Computed properties of NiAgGa4 (P4/mmm)

NiAgGa4 was derived from NiAgIn4 (P4/mmm) by replacing In by Ga.

How was it computed?
VASP relaxed the cell in r2SCAN, with PBE PAW potentials (Ni, Ga_d, Ag), a 450 eV cutoff, Gaussian smearing of 0.1 eV. A copy was also relaxed with the machine-learned potential SevenNet-l3i5.

Computing times, on virtual CPUs of a shared Intel Xeon server
Method | k-points | One run
r2SCAN (VASP) | 9×9×6 | not given
r2SCAN (GPAW) | 9×9×6 | 3.9 min on 4 CPUs
MN15-L (VASP) | 9×9×6 | not given
SevenNet-l3i5 | n/a | under 1 s on 1 CPU
PBEsol+DMFT (w2dynamics) | 10×10×6 | not given
One run is the wall time to compute the 6-atom cell from scratch, at fixed geometry with those k-points, plus any analysis of its bands, orbitals and charges, which differs between methods. DMFT's k-points and times are for primitive cells, which can have fewer atoms, and one run covers its bands and all the iterations of its loop.

The properties listed below are for a state with no moment on Ni. The density of states is a broadened average over interpolated bands, and can be 20% or more from the value at the Fermi level itself.

Where are the atoms?
The crystal is tetragonal (P4/mmm). Its primitive cell in POSCAR format:
NiAgGa4
1.0
4.0107 0 0
0 4.0107 0
0 0 6.2629
Ni Ag Ga
1 1 4
Direct
0 0 0
0.5 0.5 0.5
0 0.5 0.2176
0 0.5 0.7824
0.5 0 0.2176
0.5 0 0.7824

What is known of its stability?
At 0 K, SevenNet-l3i5 finds no imaginary vibration in a supercell of 48 atoms.

What does the calculation predict?
Property | Method and value
Formation energy (eV/atom) | r2SCAN gives −0.146, SevenNet-l3i5 gives −0.191
Volume per atom (Å³) | r2SCAN gives 16.79, SevenNet-l3i5 gives 17.66
Bulk modulus (GPa) | SevenNet-l3i5 gives 71
Density of states at E_F (states/eV per atom) | r2SCAN gives 0.34

It has no band gap in r2SCAN, and the states at the Fermi level are mainly Ga p and Ni d. Dynamical mean-field theory (PBEsol+DMFT in w2dynamics; U = 8.5 eV and J = 0.93 eV on Ni d) describes the paramagnet at 600 K. Such results depend on U and J. The paramagnet is a Fermi liquid. It has a mass enhancement of 1.0 and no large unscreened d moment.